Relaxed structures: AlGa3Sb4

In AlGa3Sb4, every Sb atom was replaced by P, As or Bi. Each began in the structure of AlGa3Sb4, and the atoms and the lattice relaxed within its symmetry.

AlGa3Bi4 (P-43m), relaxed in PBE (VASP):
{"group": "P-43m", "cell": {"a": 6.448}, "sites": [["Al", "1a", 0, 0, 0], ["Bi", "4e", 0.2497, 0.2497, 0.7502], ["Ga", "3c", 0, 0.5, 0.5]]}

AlGa3Bi4 (P-43m), held on the lattice of AlGa3Sb4, relaxed in PBE (VASP):
{"group": "P-43m", "cell": {"a": 6.221}, "sites": [["Al", "1a", 0, 0, 0], ["Bi", "4e", 0.2499, 0.2499, 0.7501], ["Ga", "3c", 0, 0.5, 0.5]]}
